Relaxed structures: NbRhCu4

In NbRhCu4, every Rh atom was replaced by Ru or Ir. Each began in the structure of NbRhCu4, and the atoms and the lattice relaxed within its symmetry.

NbRhCu4 (F-43m), relaxed in LDA (GPAW):
{"group": "F-43m", "cell": {"a": 6.638}, "sites": [["Cu", "16e", 0.1246, 0.1246, 0.6246], ["Nb", "4a", 0, 0, 0], ["Rh", "4c", 0.25, 0.25, 0.25]]}

NbRhCu4 (F-43m), relaxed in r2SCAN+SOC (our DFT code):
{"group": "F-43m", "cell": {"a": 6.723}, "sites": [["Cu", "16e", 0.1246, 0.1246, 0.6246], ["Nb", "4a", 0, 0, 0], ["Rh", "4c", 0.25, 0.25, 0.25]]}

NbRuCu4 (F-43m), relaxed in LDA (GPAW):
{"group": "F-43m", "cell": {"a": 6.628}, "sites": [["Cu", "16e", 0.1247, 0.1247, 0.6247], ["Nb", "4a", 0, 0, 0], ["Ru", "4c", 0.25, 0.25, 0.25]]}

NbIrCu4 (F-43m), relaxed in LDA (GPAW):
{"group": "F-43m", "cell": {"a": 6.634}, "sites": [["Cu", "16e", 0.1246, 0.1246, 0.6246], ["Ir", "4c", 0.25, 0.25, 0.25], ["Nb", "4a", 0, 0, 0]]}

NbIrCu4 (F-43m), relaxed in r2SCAN-L (VASP):
{"group": "F-43m", "cell": {"a": 6.758}, "sites": [["Cu", "16e", 0.1246, 0.1246, 0.6246], ["Ir", "4c", 0.25, 0.25, 0.25], ["Nb", "4a", 0, 0, 0]]}
